Computed properties of La5RuTe4 (I4/m)

The starting structure is a calculated one from the Alexandria database (agm006131422).

How was it computed?
We optimised the atoms and lattice with plane-wave r2SCAN in our DFT code, keeping the symmetry. We then ran the hybrid HSE06 (our DFT code) on the result. For comparison we relaxed it with PBEsol (our DFT code) and the machine-learned potential PET-OMAD-S.

Computing times, on virtual CPUs of a shared Intel Xeon server
Method | k-points | One run
r2SCAN (our DFT code) | 6×6×6 | 2 min on 2 CPUs
r2SCAN (VASP) | 6×6×6 | not given
PBEsol (our DFT code) | 6×6×6 | 2.4 min on 1 CPU
r2SCAN+SOC (our DFT code) | 6×6×6 | 2.5 min on 4 CPUs
HSE06 (our DFT code) | 6×6×6 | 2.7 min on 12 CPUs
PET-OMAD-S | n/a | under 1 s on 1 CPU
One run is the wall time to compute the 10-atom cell from scratch, at fixed geometry with those k-points, plus any analysis of its bands, orbitals and charges, which differs between methods.

HSE06 tends to make a metal's bands too wide and its moments too large, so a GGA is often nearer to measurement. The density of states is a broadened average over interpolated bands, and can be 20% or more from the value at the Fermi level itself.

Where are the atoms?
The crystal is tetragonal (I4/m). Its primitive cell in extended XYZ format, in Å:
10
Lattice="-5.0519 5.0519 3.287 5.0519 -5.0519 3.287 5.0519 5.0519 -3.287" pbc="T T T"
Ru 0 0 3.287
Te 7 0.9 0
Te -1.948 4.152 3.287
Te 0.9 3.104 0
Te 4.152 1.948 3.287
La 0 0 0
La 4.149 2.453 0
La 0.903 2.599 3.287
La 2.453 5.955 0
La 2.599 -0.903 3.287

What is known of its stability?
At 0 K, PBEsol finds a vibration that is very soft or unstable.

What does the calculation predict?
Formation energy (eV/atom): r2SCAN gives −1.535, PBEsol gives −1.275, PET-OMAD-S gives −1.241
Volume per atom (Å³): r2SCAN gives 33.56, PBEsol gives 31.66, PET-OMAD-S gives 31.47
Bulk modulus (GPa): PBEsol gives 55, PET-OMAD-S gives 53
Density of states at E_F (states/eV per atom): r2SCAN gives 0.77, HSE06 gives 0.66, PBEsol gives 0.87
Shear modulus (GPa): PBEsol gives 28, PET-OMAD-S gives 22
Debye temperature from elasticity (K): PBEsol gives 210, PET-OMAD-S gives 191
Highest phonon at Γ (cm⁻¹): PBEsol gives 144, PET-OMAD-S gives 144

It has no band gap in r2SCAN. It has none in HSE06 either.